Relaxed structures: H2CdGeO4

One point defect at a time was put into H2CdGeO4: H vacancy (site 2 of 2); Cd vacancy. The perfect cell has 32 atoms. Its lattice was held, and the atoms relaxed.

A neutral H vacancy (site 2 of 2) in H2CdGeO4 (Pm), 32-atom cell, spin-polarized, relaxed in PBEsol (VASP):
31
Lattice="-4.4596 0 -5.0396 4.6875 0 -5.238 4.5735 -6.0809 -0.0992" pbc="T T T"
O -0.071 -0.005 -8.573
H 3.735 -3.019 -7.902
Cd 1.391 -1.522 -7.758
H -0.838 -0.022 -7.803
Cd 5.898 -4.561 -7.653
O 2.754 -3.038 -6.91
O 2.788 -0.013 -6.911
O -1.82 -0.003 -6.811
O 4.569 -4.561 -5.79
O 4.695 -1.523 -5.795
O 0.142 -4.561 -5.713
O 0.121 -1.518 -5.696
Ge 8.08 -6.08 -5.32
H 5.637 -1.532 -5.316
Ge 3.468 -6.045 -5.206
H 1.086 -4.561 -5.194
Ge 3.468 -3.077 -5.206
H 1.064 -1.509 -5.217
Ge -1.067 -3.041 -5.122
O 7.06 -4.561 -4.752
O 2.422 -1.515 -4.657
O 2.361 -4.561 -4.586
O -2.151 -1.525 -4.558
O 4.365 -3.029 -3.543
O -0.185 -3.035 -3.434
O -0.209 -0.012 -3.444
Cd 5.857 -4.561 -2.823
H 3.604 -6.08 -2.741
H 3.604 -3.041 -2.741
Cd 1.277 -1.519 -2.62
O 2.674 -3.028 -1.772

A neutral Cd vacancy in H2CdGeO4 (Pm), 32-atom cell, relaxed in PBEsol (VASP):
31
Lattice="-4.4596 0 -5.0396 4.6875 0 -5.238 4.5735 -6.0809 -0.0992" pbc="T T T"
O 4.489 -6.058 -8.699
H 3.766 -6.019 -7.951
H 3.766 -3.103 -7.951
Cd 1.364 -4.561 -7.777
Cd 1.377 -1.369 -7.778
O 7.374 -6.048 -6.982
O 2.668 -3.021 -6.91
O -1.906 -0.02 -6.81
O 4.635 -4.561 -5.861
O 4.701 -1.548 -5.813
O 0.158 -4.561 -5.661
O 0.128 -1.493 -5.714
H 5.611 -4.561 -5.531
Ge 8.086 -6.077 -5.289
H 5.639 -1.541 -5.335
Ge 3.506 -6.039 -5.2
Ge 3.506 -3.083 -5.2
H 1.065 -1.499 -5.236
H 1.085 -4.561 -5.111
Ge -1.062 -3.044 -5.091
O 7.004 -4.561 -4.777
O 2.452 -4.561 -4.654
O 2.442 -1.542 -4.668
O -2.131 -1.498 -4.568
O 4.476 -3.031 -3.558
O -0.198 -3.064 -3.461
O -0.098 -0.009 -3.458
Cd 1.263 -1.672 -2.639
H 3.431 -6.003 -2.469
H 3.431 -3.118 -2.469
O 2.686 -3.073 -1.744
